Relaxed structures: Pt2Pd2GeSi3

The amount of Bi in strained Pt2Pd2GeSi3 was varied, by putting it in place of one Si atom (site 3 of 3) in cells of 32 and 16 atoms. In each cell the atoms and the lattice normal to the strained plane relaxed.

Pt2Pd2GeSi3 (Pm), under -1.6% of biaxial strain in the (001) plane (on the ordered crystal's own axes), relaxed in PBEsol:
{"group": "Pm", "cell": {"a": 5.511, "b": 3.52, "c": 6.122, "beta": 90.24}, "sites": [["Ge", "1b", 0.8207, 0.5, 0.5804], ["Pd", "1a", 0.0061, 0, 0.8169], ["Pd", "1b", 0.4942, 0.5, 0.3029], ["Pt", "1a", 0.4933, 0, 0.6953], ["Pt", "1b", 0.0003, 0.5, 0.1869], ["Si", "1a", 0.1792, 0, 0.418], ["Si", "1a", 0.6831, 0, 0.0779], ["Si", "1b", 0.323, 0.5, 0.9218]]}

Bi substituting for Si (site 3 of 3) in Pt2Pd2GeSi3 (Pm), under -1.6% of biaxial strain in the (001) plane (on the ordered crystal's own axes), 8.33% Bi, relaxed in PBEsol:
32
Lattice="-5.4886 0 -6.3114 5.5325 0 -6.3294 5.5105 -7.0403 -0.009" pbc="T T T"
Pd 2.806 -2.045 -10.898
Pd 2.759 -5.236 -10.706
Si 0.981 -3.539 -9.988
Bi 1.242 0 -9.971
Ge 4.493 -5.277 -8.97
Ge -1.017 -1.764 -8.961
Ge 4.502 -1.746 -9.011
Pt 2.741 -3.467 -8.281
Pt -2.789 0 -8.219
Pt 2.866 0 -7.817
Pd 5.585 -3.57 -7.548
Pd 0.074 -3.471 -7.539
Pd -0.017 0 -7.389
Si 1.786 -5.24 -6.861
Si 7.276 -5.259 -6.735
Si 1.766 -1.781 -6.726
Si -1.718 -3.607 -5.98
Si 3.793 -3.434 -5.989
Si -1.779 0 -5.77
Si 3.916 0 -5.677
Pt -0.026 -5.159 -5.239
Pt 5.485 -1.882 -5.248
Pt 5.535 -5.327 -5.097
Pt 0.024 -1.713 -5.088
Pd 2.784 -4.996 -4.578
Pd 2.737 -1.804 -4.385
Si 0.959 -3.501 -3.668
Si 1.033 0 -3.661
Ge 4.48 -5.295 -2.69
Pt 2.719 -3.573 -1.96
Pd 0.071 0 -1.17
Si 1.764 -1.8 -0.541

Bi substituting for Si (site 3 of 3) in Pt2Pd2GeSi3 (Pm), under -1.6% of biaxial strain in the (001) plane (on the ordered crystal's own axes), 16.7% Bi, relaxed in PBEsol:
16
Lattice="-5.5105 3.5202 0.0078 5.5105 3.5202 -0.0078 0.0183 -3.5202 -6.6659" pbc="T T T"
Si -1.809 0 -6.119
Si 4.577 0 -6.134
Pt -0.017 -1.45 -5.298
Pt -0.017 1.45 -5.298
Pd 2.83 1.434 -5.096
Pd -2.681 2.086 -5.088
Si 1.332 0 -3.824
Bi 1.386 3.52 -3.769
Ge -1.365 1.769 -2.868
Ge 4.145 1.752 -2.876
Pd 0.034 0 -1.754
Pt -2.86 3.52 -1.661
Pd -0.106 3.52 -1.313
Pt 2.869 3.52 -1.214
Si 1.425 1.76 -0.516
Si 1.425 5.28 -0.516
